Relaxed structures: Sb4S5

Hydrostatic pressure was applied to Sb4S5. The atoms and the lattice relaxed at each pressure.

Sb4S5 (P21), at 1 GPa, relaxed in r2SCAN+D3(BJ):
{"group": "P2_1", "cell": {"a": 6.783, "b": 11.758, "c": 6.786, "beta": 114.98}, "sites": [["S", "2a", 0.1891, 0.3916, 0.776], ["S", "2a", 0.1969, 0.1316, 0.4535], ["S", "2a", 0.3008, 0.5093, 0.3141], ["S", "2a", 0.3404, 0.8126, 0.4184], ["S", "2a", 0.44, 0.6674, 0.8985], ["Sb", "2a", 0.0495, 0.673, 0.2026], ["Sb", "2a", 0.0835, 0.7552, 0.8063], ["Sb", "2a", 0.1341, 0.9736, 0.2029], ["Sb", "2a", 0.4881, 0.4846, 0.0808]]}

Sb4S5 (P21), at 1 GPa, relaxed in rVV10:
{"group": "P2_1", "cell": {"a": 6.621, "b": 12.038, "c": 6.881, "beta": 114.89}, "sites": [["S", "2a", 0.1943, 0.3935, 0.7752], ["S", "2a", 0.2066, 0.1323, 0.4573], ["S", "2a", 0.2771, 0.5052, 0.3093], ["S", "2a", 0.3496, 0.8096, 0.4341], ["S", "2a", 0.452, 0.6653, 0.9077], ["Sb", "2a", 0.0341, 0.6788, 0.2051], ["Sb", "2a", 0.0813, 0.7574, 0.8057], ["Sb", "2a", 0.1512, 0.9722, 0.2127], ["Sb", "2a", 0.4953, 0.4845, 0.0947]]}

Sb4S5 (P21), at 2 GPa, relaxed in r2SCAN+D3(BJ):
{"group": "P2_1", "cell": {"a": 6.634, "b": 11.624, "c": 6.696, "beta": 114.77}, "sites": [["S", "2a", 0.1915, 0.3921, 0.7712], ["S", "2a", 0.2041, 0.1331, 0.4594], ["S", "2a", 0.2941, 0.5059, 0.315], ["S", "2a", 0.3437, 0.8102, 0.4226], ["S", "2a", 0.445, 0.668, 0.8995], ["Sb", "2a", 0.0402, 0.6735, 0.2001], ["Sb", "2a", 0.0814, 0.7585, 0.8027], ["Sb", "2a", 0.1388, 0.9739, 0.2056], ["Sb", "2a", 0.4936, 0.4837, 0.0857]]}

Sb4S5 (P21), at 2 GPa, relaxed in rVV10:
{"group": "P2_1", "cell": {"a": 6.525, "b": 11.874, "c": 6.793, "beta": 114.63}, "sites": [["S", "2a", 0.1946, 0.3932, 0.7685], ["S", "2a", 0.2121, 0.1335, 0.4649], ["S", "2a", 0.2733, 0.502, 0.3093], ["S", "2a", 0.3525, 0.808, 0.4345], ["S", "2a", 0.4538, 0.6655, 0.9038], ["Sb", "2a", 0.0272, 0.6792, 0.2008], ["Sb", "2a", 0.079, 0.7611, 0.7992], ["Sb", "2a", 0.1537, 0.9734, 0.2145], ["Sb", "2a", 0.4978, 0.483, 0.0953]]}

Sb4S5 (P21), at 3 GPa, relaxed in r2SCAN+D3(BJ):
{"group": "P2_1", "cell": {"a": 6.532, "b": 11.509, "c": 6.621, "beta": 114.57}, "sites": [["S", "2a", 0.1934, 0.3921, 0.7678], ["S", "2a", 0.2089, 0.1339, 0.4641], ["S", "2a", 0.2899, 0.5035, 0.3163], ["S", "2a", 0.3458, 0.8086, 0.4247], ["S", "2a", 0.448, 0.6683, 0.8988], ["Sb", "2a", 0.0333, 0.6739, 0.1975], ["Sb", "2a", 0.0798, 0.7613, 0.7988], ["Sb", "2a", 0.1415, 0.9743, 0.2068], ["Sb", "2a", 0.4975, 0.4829, 0.089]]}

Sb4S5 (P21), at 3 GPa, relaxed in rVV10:
{"group": "P2_1", "cell": {"a": 6.451, "b": 11.743, "c": 6.722, "beta": 114.39}, "sites": [["S", "2a", 0.1954, 0.3929, 0.7647], ["S", "2a", 0.2159, 0.1341, 0.4706], ["S", "2a", 0.2707, 0.4996, 0.3106], ["S", "2a", 0.3544, 0.8067, 0.4341], ["S", "2a", 0.4549, 0.6655, 0.9005], ["Sb", "2a", 0.0215, 0.6798, 0.197], ["Sb", "2a", 0.077, 0.7642, 0.7935], ["Sb", "2a", 0.1552, 0.9742, 0.215], ["Sb", "2a", 0.5, 0.9819, 0.9032]]}
